Crystal record: CaMgAg2 (P4/mmm)

CaMgAg2 was modelled from CaMgAu2 (P4/mmm) by replacing Au by Ag.

Method
Structure relaxed by r2SCAN in the program VASP. Also run on that structure: the hybrid HSE06 (VASP). Relaxed separately: PBEsol (VASP) and the machine-learned potential PET-OMAD-S.

Computing times, on virtual CPUs of a shared Intel Xeon server
Method | k-points | One run
r2SCAN (VASP) | 10×10×5 | not given
PBEsol (VASP) | 10×10×5 | not given
MS2 (GPAW) | 10×10×5 | 79 s on 4 CPUs
mBEEF (VASP) | 10×10×5 | not given
HSE06 (VASP) | 10×10×6 | not given
M06-SX (VASP) | 10×10×6 | not given
PET-OMAD-S | n/a | under 1 s on 1 CPU
One run is the wall time to compute the 4-atom cell from scratch, at fixed geometry with those k-points, plus any analysis of its bands, orbitals and charges, which differs between methods. HSE06 (VASP) takes its exact exchange from every second k-point along each axis. M06-SX (VASP) takes its exact exchange from every second k-point along each axis.

The Fermi velocity is from interpolated bands, which at times puts it 10 to 20% too low. HSE06 tends to make a metal's bands too wide and its moments too large, so a GGA is often nearer to measurement. The density of states is a broadened average over interpolated bands, and can be 20% or more from the value at the Fermi level itself.

Structure
data_CaMgAg2
_symmetry_space_group_name_H-M 'P4/mmm'
_symmetry_Int_Tables_number 123
_cell_length_a 3.486
_cell_length_b 3.486
_cell_length_c 7.056
_cell_angle_alpha 90
_cell_angle_beta 90
_cell_angle_gamma 90
loop_
_atom_site_label
_atom_site_fract_x
_atom_site_fract_y
_atom_site_fract_z
Mg1 0 0 0.5
Ca1 0 0 0
Ag1 0.5 0.5 0.2878

Properties
Property | r2SCAN | HSE06 | PBEsol | PET-OMAD-S
Formation energy (eV/atom) | −0.232 | n/a | −0.254 | −0.242
Volume per atom (Å³) | 21.43 | n/a | 20.85 | 20.94
Bulk modulus (GPa) | 53 | n/a | 55 | 49
Density of states at E_F (states/eV per atom) | 0.39 | 0.32 | 0.41 | n/a
Shear modulus (GPa) | 25 | n/a | 26 | 21
Debye temperature from elasticity (K) | 258 | n/a | 260 | 237
Highest phonon at Γ (cm⁻¹) | n/a | n/a | 217 | 217
Mean Fermi velocity (10⁵ m/s) | 7.7 | 9.5 | 7.3 | n/a

It has no band gap in r2SCAN. It has none in HSE06 or M06-SX either.

Stability
At 0 K, PBEsol finds no imaginary vibration at the zone centre, though PET-OMAD-S finds a vibration that is very soft or unstable.